Relaxed structures: Li2La2Ge3

In Li2La2Ge3, a fraction x of the Ge atoms was replaced by Si. Every composition used one cell of 14 atoms with 6 of these sites, and the atoms and the lattice relaxed.

Li2La2Ge3 (Cmcm), relaxed in PBEsol (VASP):
{"group": "Cmcm", "cell": {"a": 4.496, "b": 18.828, "c": 6.939}, "sites": [["Ge", "4c", 0, 0.2799, 0.25], ["Ge", "8f", 0, 0.0611, 0.069], ["La", "4c", 0, 0.3405, 0.75], ["La", "4c", 0, 0.4486, 0.25], ["Li", "8f", 0, 0.1894, 0.562]]}

Li2La2Ge3 (Cmcm), relaxed in LAK (VASP):
{"group": "Cmcm", "cell": {"a": 4.607, "b": 19.241, "c": 7.112}, "sites": [["Ge", "4c", 0, 0.28, 0.25], ["Ge", "8f", 0, 0.0606, 0.0706], ["La", "4c", 0, 0.3398, 0.75], ["La", "4c", 0, 0.448, 0.25], ["Li", "8f", 0, 0.1897, 0.562]]}

Li2La2Si2Ge (Cmc21), relaxed in LAK (VASP):
{"group": "Cmc2_1", "cell": {"a": 4.571, "b": 19.057, "c": 7.02}, "sites": [["Ge", "4a", 0, 0.0587, 0.4267], ["La", "4a", 0, 0.3386, 0.7474], ["La", "4a", 0, 0.4473, 0.2523], ["Li", "4a", 0, 0.1884, 0.9379], ["Li", "4a", 0, 0.1895, 0.5606], ["Si", "4a", 0, 0.0581, 0.0758], ["Si", "4a", 0, 0.2802, 0.2492]]}

Li2La2Si3 (Cmcm), relaxed in PBEsol (VASP):
{"group": "Cmcm", "cell": {"a": 4.468, "b": 18.631, "c": 6.823}, "sites": [["La", "4c", 0, 0.3403, 0.75], ["La", "4c", 0, 0.4483, 0.25], ["Li", "8f", 0, 0.1875, 0.561], ["Si", "4c", 0, 0.2801, 0.25], ["Si", "8f", 0, 0.0574, 0.0757]]}
